Relaxed structures: HfZr2Au

In HfZr2Au, every Zr atom was replaced by Sc, Ti, Nb or Lu. Each began in the structure of HfZr2Au, and the atoms and the lattice relaxed within its symmetry.

HfZr2Au (P4/mmm), relaxed in LDA (Quantum ESPRESSO):
{"group": "P4/mmm", "cell": {"a": 3.15, "c": 8.056}, "sites": [["Au", "1b", 0, 0, 0.5], ["Hf", "1a", 0, 0, 0], ["Zr", "2h", 0.5, 0.5, 0.263]]}

HfZr2Au (P4/mmm), relaxed in MS-B86bl (VASP):
{"group": "P4/mmm", "cell": {"a": 3.204, "c": 8.205}, "sites": [["Au", "1b", 0, 0, 0.5], ["Hf", "1a", 0, 0, 0], ["Zr", "2h", 0.5, 0.5, 0.2646]]}

HfZr2Au (P4/mmm), relaxed in r2SCAN+SOC (our DFT code):
{"group": "P4/mmm", "cell": {"a": 3.207, "c": 8.248}, "sites": [["Au", "1b", 0, 0, 0.5], ["Hf", "1a", 0, 0, 0], ["Zr", "2h", 0.5, 0.5, 0.2648]]}

HfZr2Au (P4/mmm), relaxed in WC (SIESTA):
{"group": "P4/mmm", "cell": {"a": 3.184, "c": 8.149}, "sites": [["Au", "1b", 0, 0, 0.5], ["Hf", "1a", 0, 0, 0], ["Zr", "2h", 0.5, 0.5, 0.2629]]}

HfSc2Au (P4/mmm), relaxed in MS-B86bl (VASP):
{"group": "P4/mmm", "cell": {"a": 3.235, "c": 8.181}, "sites": [["Au", "1b", 0, 0, 0.5], ["Hf", "1a", 0, 0, 0], ["Sc", "2h", 0.5, 0.5, 0.2742]]}

HfSc2Au (P4/mmm), relaxed in r2SCAN+SOC (our DFT code):
{"group": "P4/mmm", "cell": {"a": 3.224, "c": 8.155}, "sites": [["Au", "1b", 0, 0, 0.5], ["Hf", "1a", 0, 0, 0], ["Sc", "2h", 0.5, 0.5, 0.2746]]}

HfSc2Au (P4/mmm), relaxed in HISS (our DFT code):
{"group": "P4/mmm", "cell": {"a": 3.258, "c": 8.189}, "sites": [["Au", "1b", 0, 0, 0.5], ["Hf", "1a", 0, 0, 0], ["Sc", "2h", 0.5, 0.5, 0.2781]]}

HfTi2Au (P4/mmm), relaxed in PBEsol (our DFT code):
{"group": "P4/mmm", "cell": {"a": 3.039, "c": 7.68}, "sites": [["Au", "1b", 0, 0, 0.5], ["Hf", "1a", 0, 0, 0], ["Ti", "2h", 0.5, 0.5, 0.2624]]}

HfTi2Au (P4/mmm), relaxed in MS-B86bl (VASP):
{"group": "P4/mmm", "cell": {"a": 3.051, "c": 7.813}, "sites": [["Au", "1b", 0, 0, 0.5], ["Hf", "1a", 0, 0, 0], ["Ti", "2h", 0.5, 0.5, 0.2644]]}

HfTi2Au (P4/mmm), relaxed in r2SCAN+SOC (our DFT code):
{"group": "P4/mmm", "cell": {"a": 3.053, "c": 7.807}, "sites": [["Au", "1b", 0, 0, 0.5], ["Hf", "1a", 0, 0, 0], ["Ti", "2h", 0.5, 0.5, 0.2642]]}

HfTi2Au (P4/mmm), relaxed in HSE06 (our DFT code):
{"group": "P4/mmm", "cell": {"a": 3.051, "c": 7.911}, "sites": [["Au", "1b", 0, 0, 0.5], ["Hf", "1a", 0, 0, 0], ["Ti", "2h", 0.5, 0.5, 0.2653]]}

HfTi2Au (P4/mmm), relaxed in HISS (our DFT code):
{"group": "P4/mmm", "cell": {"a": 3.041, "c": 7.954}, "sites": [["Au", "1b", 0, 0, 0.5], ["Hf", "1a", 0, 0, 0], ["Ti", "2h", 0.5, 0.5, 0.2654]]}

HfNb2Au (P4/mmm), relaxed in PBEsol (our DFT code):
{"group": "P4/mmm", "cell": {"a": 2.86, "c": 8.915}, "sites": [["Au", "1b", 0, 0, 0.5], ["Hf", "1a", 0, 0, 0], ["Nb", "2h", 0.5, 0.5, 0.2625]]}

HfNb2Au (P4/mmm), relaxed in LDA (Quantum ESPRESSO):
{"group": "P4/mmm", "cell": {"a": 2.824, "c": 8.891}, "sites": [["Au", "1b", 0, 0, 0.5], ["Hf", "1a", 0, 0, 0], ["Nb", "2h", 0.5, 0.5, 0.2625]]}

HfNb2Au (P4/mmm), relaxed in MS-B86bl (VASP):
{"group": "P4/mmm", "cell": {"a": 2.879, "c": 8.915}, "sites": [["Au", "1b", 0, 0, 0.5], ["Hf", "1a", 0, 0, 0], ["Nb", "2h", 0.5, 0.5, 0.2638]]}

HfNb2Au (P4/mmm), relaxed in r2SCAN+SOC (our DFT code):
{"group": "P4/mmm", "cell": {"a": 2.895, "c": 8.922}, "sites": [["Au", "1b", 0, 0, 0.5], ["Hf", "1a", 0, 0, 0], ["Nb", "2h", 0.5, 0.5, 0.2634]]}

HfNb2Au (P4/mmm), relaxed in HSE06 (our DFT code):
{"group": "P4/mmm", "cell": {"a": 2.877, "c": 9.018}, "sites": [["Au", "1b", 0, 0, 0.5], ["Hf", "1a", 0, 0, 0], ["Nb", "2h", 0.5, 0.5, 0.2627]]}

HfNb2Au (P4/mmm), relaxed in HISS (our DFT code):
{"group": "P4/mmm", "cell": {"a": 2.934, "c": 8.735}, "sites": [["Au", "1b", 0, 0, 0.5], ["Hf", "1a", 0, 0, 0], ["Nb", "2h", 0.5, 0.5, 0.2635]]}

HfLu2Au (P4/mmm), relaxed in PBEsol (our DFT code):
{"group": "P4/mmm", "cell": {"a": 3.303, "c": 8.245}, "sites": [["Au", "1b", 0, 0, 0.5], ["Hf", "1a", 0, 0, 0], ["Lu", "2h", 0.5, 0.5, 0.2701]]}

HfLu2Au (P4/mmm), relaxed in MS-B86bl (VASP):
{"group": "P4/mmm", "cell": {"a": 3.352, "c": 8.272}, "sites": [["Au", "1b", 0, 0, 0.5], ["Hf", "1a", 0, 0, 0], ["Lu", "2h", 0.5, 0.5, 0.2715]]}

HfLu2Au (P4/mmm), relaxed in r2SCAN+SOC (our DFT code):
{"group": "P4/mmm", "cell": {"a": 3.332, "c": 8.345}, "sites": [["Au", "1b", 0, 0, 0.5], ["Hf", "1a", 0, 0, 0], ["Lu", "2h", 0.5, 0.5, 0.2732]]}

HfLu2Au (P4/mmm), relaxed in HSE06 (our DFT code):
{"group": "P4/mmm", "cell": {"a": 3.375, "c": 8.455}, "sites": [["Au", "1b", 0, 0, 0.5], ["Hf", "1a", 0, 0, 0], ["Lu", "2h", 0.5, 0.5, 0.2741]]}

HfLu2Au (P4/mmm), relaxed in HISS (our DFT code):
{"group": "P4/mmm", "cell": {"a": 3.374, "c": 8.487}, "sites": [["Au", "1b", 0, 0, 0.5], ["Hf", "1a", 0, 0, 0], ["Lu", "2h", 0.5, 0.5, 0.2752]]}

HfLu2Au (P4/mmm), relaxed in WC (SIESTA):
{"group": "P4/mmm", "cell": {"a": 3.305, "c": 8.214}, "sites": [["Au", "1b", 0, 0, 0.5], ["Hf", "1a", 0, 0, 0], ["Lu", "2h", 0.5, 0.5, 0.2698]]}

HfTi2Au (P4/mmm), held on the lattice of HfZr2Au, relaxed in r2SCAN (our DFT code):
{"group": "P4/mmm", "cell": {"a": 3.204, "c": 8.284}, "sites": [["Au", "1b", 0, 0, 0.5], ["Hf", "1a", 0, 0, 0], ["Ti", "2h", 0.5, 0.5, 0.2654]]}

HfTi2Au (P4/mmm), held on the lattice of HfZr2Au, relaxed in PBEsol (our DFT code):
{"group": "P4/mmm", "cell": {"a": 3.174, "c": 8.166}, "sites": [["Au", "1b", 0, 0, 0.5], ["Hf", "1a", 0, 0, 0], ["Ti", "2h", 0.5, 0.5, 0.2649]]}

HfTi2Au (P4/mmm), held on the lattice of HfZr2Au, relaxed in MS-B86bl (VASP):
{"group": "P4/mmm", "cell": {"a": 3.204, "c": 8.205}, "sites": [["Au", "1b", 0, 0, 0.5], ["Hf", "1a", 0, 0, 0], ["Ti", "2h", 0.5, 0.5, 0.2677]]}

HfTi2Au (P4/mmm), held on the lattice of HfZr2Au, relaxed in r2SCAN+SOC (our DFT code):
{"group": "P4/mmm", "cell": {"a": 3.206, "c": 8.25}, "sites": [["Au", "1b", 0, 0, 0.5], ["Hf", "1a", 0, 0, 0], ["Ti", "2h", 0.5, 0.5, 0.266]]}

HfTi2Au (P4/mmm), held on the lattice of HfZr2Au, relaxed in HSE06 (our DFT code):
{"group": "P4/mmm", "cell": {"a": 3.216, "c": 8.286}, "sites": [["Au", "1b", 0, 0, 0.5], ["Hf", "1a", 0, 0, 0], ["Ti", "2h", 0.5, 0.5, 0.2649]]}

HfTi2Au (P4/mmm), held on the lattice of HfZr2Au, relaxed in HISS (our DFT code):
{"group": "P4/mmm", "cell": {"a": 3.214, "c": 8.333}, "sites": [["Au", "1b", 0, 0, 0.5], ["Hf", "1a", 0, 0, 0], ["Ti", "2h", 0.5, 0.5, 0.2639]]}
